Relaxed structures: Ag

The outermost plane of Ag on both faces of a (111) film of Ag was replaced by Al, Cu or Au. The film has 5 atoms in its cell. They relaxed, at the in-plane lattice that an earlier step gave it.

A (111) film of Ag, about 12 Å thick, relaxed in PBEsol:
5
Lattice="2.8666 0 0 -1.4333 2.4826 0 0 0 22.3626" pbc="T T F"
Ag 0 1.655 6.494
Ag 1.433 0.828 8.836
Ag 0 0 11.181
Ag 0 1.655 13.527
Ag 1.433 0.828 15.869

A (111) film of Ag, about 12 Å thick, with Al for the outermost Ag, relaxed in PBEsol:
5
Lattice="2.8666 0 0 -1.4333 2.4826 0 0 0 22.3759" pbc="T T F"
Al 0 1.655 6.553
Ag 1.433 0.828 8.81
Ag 0 0 11.188
Ag 0 1.655 13.566
Al 1.433 0.828 15.823

A (111) film of Ag, about 12 Å thick, with Cu for the outermost Ag, relaxed in PBEsol:
5
Lattice="2.8666 0 0 -1.4333 2.4826 0 0 0 22.3759" pbc="T T F"
Cu 0 1.655 6.802
Ag 1.433 0.828 8.851
Ag 0 0 11.188
Ag 0 1.655 13.524
Cu 1.433 0.828 15.574

A (111) film of Ag, about 12 Å thick, with Au for the outermost Ag, relaxed in PBEsol:
5
Lattice="2.8666 0 0 -1.4333 2.4826 0 0 0 22.3759" pbc="T T F"
Au 0 1.655 6.489
Ag 1.433 0.828 8.855
Ag 0 0 11.188
Ag 0 1.655 13.521
Au 1.433 0.828 15.887
